Computed properties of Hg3Zn3S5Se (P3m1)

Hg3Zn3S5Se was derived from Cd3Zn3S5Se (P3m1; itself made from ZnS by substitution) by replacing Cd by Hg.

How was it computed?
VASP relaxed the cell in PBEsol, with PBE PAW potentials (S, Zn, Se, Hg), a 450 eV cutoff, Gaussian smearing of 0.02 eV. That geometry also served for the hybrid HSE06@PBE (GPAW). A copy was also relaxed with the machine-learned potential PET-OMat-S.

Computing times, on virtual CPUs of a shared server
Method | k-points | One run
PBEsol (VASP) | 7×7×1 | not given
GLLB-SC (GPAW) | 7×7×1 | 57 s on 4 CPUs
HSE06@PBE (GPAW) | 4×4×1 | 2.5 min on 4 CPUs
PET-OMat-S | n/a | under 1 s on 1 CPU
One run is the wall time to compute the 12-atom cell from scratch, at fixed geometry with those k-points, plus any analysis of its bands, orbitals and charges, which differs between methods.

Spin-orbit coupling is left out of the properties listed below, though the crystal holds Hg. The formation energy's elemental references include the S8 molecule.

Where are the atoms?
The crystal is trigonal (P3m1). Its primitive cell in POSCAR format:
Hg3Zn3S5Se
1.0
1.9969 0 3.4588
1.9969 0 -3.4588
0 19.7814 0
S Zn Se Hg
5 3 1 3
Direct
0.6667 0.3333 0.0538
0.3333 0.6667 0.5337
0.3333 0.6667 0.2039
0.6667 0.3333 0.7126
0 0 0.3829
0.6667 0.3333 0.1704
0.6667 0.3333 0.8288
0 0 0.4999
0 0 0.8699
0.3333 0.6667 0.6608
0.3333 0.6667 0.331
0 0 0.0023

What does the calculation predict?
Property | Method and value
Band gap (eV) | PBEsol gives 0.29, HSE06@PBE gives 1.35
Formation energy (eV/atom) | PBEsol gives −0.445, PET-OMat-S gives −0.431
Volume per atom (Å³) | PBEsol gives 22.77, PET-OMat-S gives 24.02
Bulk modulus (GPa) | PET-OMat-S gives 55

The PBEsol gap is so narrow that the bands may be crossed or inverted. The force field Stillinger-Weber disagrees on the bulk modulus, giving 81 GPa.

What is known of its stability?
At 0 K, PET-OMat-S finds no imaginary vibration in a supercell of 48 atoms.